Relaxed structures: WO3

One point defect at a time was put into strained WO3: O vacancy (site 2 of 2); W vacancy; W interstitial. The perfect cell has 32 atoms. Its lattice was held, and the atoms relaxed.

WO3 (P4/mmm), under -0.5% of biaxial strain in the (001) plane, relaxed in PBEsol (VASP):
{"group": "P4/mmm", "cell": {"a": 3.782, "c": 3.812}, "sites": [["O", "1b", 0, 0, 0.5], ["O", "2f", 0, 0.5, 0], ["W", "1a", 0, 0, 0]]}

A neutral O vacancy (site 2 of 2) in WO3 (P4/mmm), under -0.5% of biaxial strain in the (001) plane, 32-atom cell, relaxed in PBEsol (VASP):
{"group": "Fmmm", "cell": {"a": 7.624, "b": 15.129, "c": 15.129}, "sites": [["O", "4b", 0, 0, 0.5], ["O", "8c", 0, 0.25, 0.25], ["O", "8h", 0, 0.2451, 0.5], ["O", "8i", 0, 0, 0.2516], ["O", "16j", 0.25, 0.25, 0.1253], ["O", "16m", 0, 0.1221, 0.1143], ["O", "16m", 0, 0.1244, 0.3734], ["O", "16n", 0.2466, 0, 0.1212], ["W", "8i", 0, 0, 0.1353], ["W", "8i", 0, 0, 0.3793], ["W", "16m", 0, 0.2494, 0.3756]]}

A neutral W vacancy in WO3 (P4/mmm), under -0.5% of biaxial strain in the (001) plane, 32-atom cell, spin-polarized, relaxed in PBEsol (VASP):
{"group": "I4/mmm", "cell": {"a": 10.698, "c": 7.624}, "sites": [["O", "4d", 0, 0.5, 0.25], ["O", "4e", 0, 0, 0.2429], ["O", "8f", 0.25, 0.25, 0.25], ["O", "8h", 0.1209, 0.1209, 0], ["O", "8h", 0.1242, 0.1242, 0.5], ["O", "16l", 0.1247, 0.3753, 0.5], ["W", "2b", 0, 0, 0.5], ["W", "4c", 0, 0.5, 0], ["W", "8h", 0.236, 0.236, 0]]}

A neutral W interstitial in WO3 (P4/mmm), under -0.5% of biaxial strain in the (001) plane, 32-atom cell, spin-polarized, relaxed in PBEsol (VASP):
{"group": "I4/mmm", "cell": {"a": 10.698, "c": 7.624}, "sites": [["O", "8i", 0, 0.1957, 0], ["O", "8j", 0, 0.2653, 0.5], ["O", "16k", 0.1254, 0.3746, 0.25], ["O", "16m", 0.1245, 0.1245, 0.2742], ["W", "2a", 0, 0, 0], ["W", "16n", 0, 0.2501, 0.2598]]}
